Computed properties of Pd3Al2Sn3 (R-3m)

This crystal was derived from Ag3In2Sn3 (R-3m; itself made from Ag3In by substitution) by replacing Ag by Pd, then replacing In by Al.

How was it computed?
We optimised the atoms and lattice with plane-wave PBEsol in our DFT code, keeping the symmetry. For comparison we relaxed it with the hybrid HSE06 (our DFT code) and the machine-learned potential PET-OMAD-S.

Computing times, on virtual CPUs of a shared AMD EPYC server
Method | k-points | One run
PBEsol (our DFT code) | 7×7×7 | 28 s on 1 CPU
r2SCAN (VASP) | 7×7×7 | not given
HSE06 (our DFT code) | 6×6×6 | 1.8 min on 4 CPUs
PET-OMAD-S | n/a | under 1 s on 1 CPU
PBEsol+DMFT (w2dynamics) | 6×6×6 | not given
One run is the wall time to compute the 8-atom cell from scratch, at fixed geometry with those k-points, plus any analysis of its bands, orbitals and charges, which differs between methods. DMFT's k-points and times are for primitive cells, which can have fewer atoms, and one run covers its bands and all the iterations of its loop.

A machine-learned potential finds that this structure, once disturbed, distorts and gains at least 147 meV per atom. HSE06 tends to make a metal's bands too wide and its moments too large, so a GGA is often nearer to measurement. The density of states is a broadened average over interpolated bands, and can be 20% or more from the value at the Fermi level itself.

Where are the atoms?
The crystal is trigonal (R-3m). Its primitive cell in JSON:
{"lattice_angstrom": [[3.1675, 1.8288, 4.184], [-3.1675, 1.8288, 4.184], [0.0, -3.6575, 4.184]], "species": ["Pd", "Pd", "Pd", "Al", "Al", "Sn", "Sn", "Sn"], "fractional": [[0.5, 0.0, 0.5], [0.5, 0.5, 0.0], [0.0, 0.5, 0.5], [0.0, 0.0, 0.0], [0.5, 0.5, 0.5], [0.5, 0.0, 0.0], [0.0, 0.5, 0.0], [0.0, 0.0, 0.5]]}

What does the calculation predict?
Property | PBEsol | HSE06 | PET-OMAD-S
Formation energy (eV/atom) | −0.265 | −0.318 | −0.275
Volume per atom (Å³) | 18.18 | 18.58 | 18.17
Bulk modulus (GPa) | n/a | 98 | 99
Density of states at E_F (states/eV per atom) | 0.37 | 0.32 | n/a
Highest phonon at Γ (cm⁻¹) | 365 | n/a | 359

It has no band gap in PBEsol, and the states at the Fermi level are mainly Sn p, Pd d and Al p. It has none in HSE06 either. Dynamical mean-field theory (PBEsol+DMFT in w2dynamics; U = 5.1 eV and J = 0.7 eV on Pd d) describes the paramagnet at 600 K. Such results depend on U and J. The paramagnet is a Fermi liquid. It has a mass enhancement of 1.0 and no large unscreened d moment.

What is known of its stability?
At 0 K, PBEsol finds it unstable, with imaginary vibration at the zone centre (down to 113i cm⁻¹).